Relaxed structures: Mn2AlAs

In Mn2AlAs, every As atom was replaced by P, Sb or Bi. Each began in the structure of Mn2AlAs, and the atoms and the lattice relaxed within its symmetry.

Mn2AlSb (P21), held on the lattice of Mn2AlAs, spin-polarized, relaxed in PBE:
{"group": "P2_1", "cell": {"a": 4.712, "b": 4.729, "c": 4.811, "beta": 93.13}, "sites": [["Al", "2a", 0.0912, 0.3459, 0.6438], ["Mn", "2a", 0.0958, 0.8614, 0.8663], ["Mn", "2a", 0.3776, 0.6402, 0.3457], ["Sb", "2a", 0.4068, 0.1525, 0.1696]]}
